Orthorhombic B3P2N from first principles

B3P2N was modelled from BN (P63/mmc) by replacing 66.7% of the N by P in an ordered pattern.

How was it computed?
The geometry is from rev-vdW-DF2 (VASP, 520 eV cutoff) under symmetry constraints. Single-point runs followed with the hybrid HSE06 (VASP). Values from LDA (GPAW) follow a separate relaxation.

Computing times, on virtual CPUs of a shared server
Method | k-points | One run
rev-vdW-DF2 (VASP) | 6×6×4 | not given
LDA (GPAW) | 6×6×4 | 3.1 min on 4 CPUs
r2SCAN (VASP) | 6×6×4 | not given
HSE06 (VASP) | 3×3×2 | not given
One run is the wall time to compute the 12-atom cell from scratch, at fixed geometry with those k-points, plus any analysis of its bands, orbitals and charges, which differs between methods.

The formation energy's elemental references include orthorhombic P.

What does the calculation predict?
Band gap (eV): rev-vdW-DF2 gives 0.00, HSE06 gives 0.26, LDA gives 0.00
Formation energy (eV/atom): rev-vdW-DF2 gives −0.319
Volume per atom (Å³): rev-vdW-DF2 gives 13.25, LDA gives 12.79

It has no band gap in rev-vdW-DF2.

Where are the atoms?
data_B3P2N
_symmetry_space_group_name_H-M 'Cmcm'
_symmetry_Int_Tables_number 63
_cell_length_a 8.959
_cell_length_b 5.163
_cell_length_c 6.872
_cell_angle_alpha 90
_cell_angle_beta 90
_cell_angle_gamma 90
loop_
_atom_site_label
_atom_site_fract_x
_atom_site_fract_y
_atom_site_fract_z
B1 0.1411 0.0402 0.75
B2 0 0.5358 0.25
P1 0.1664 0.3182 0.25
N1 0 0.1809 0.75

B has 1 N at 1.46 and 2 P at 1.86 to 1.87 Å.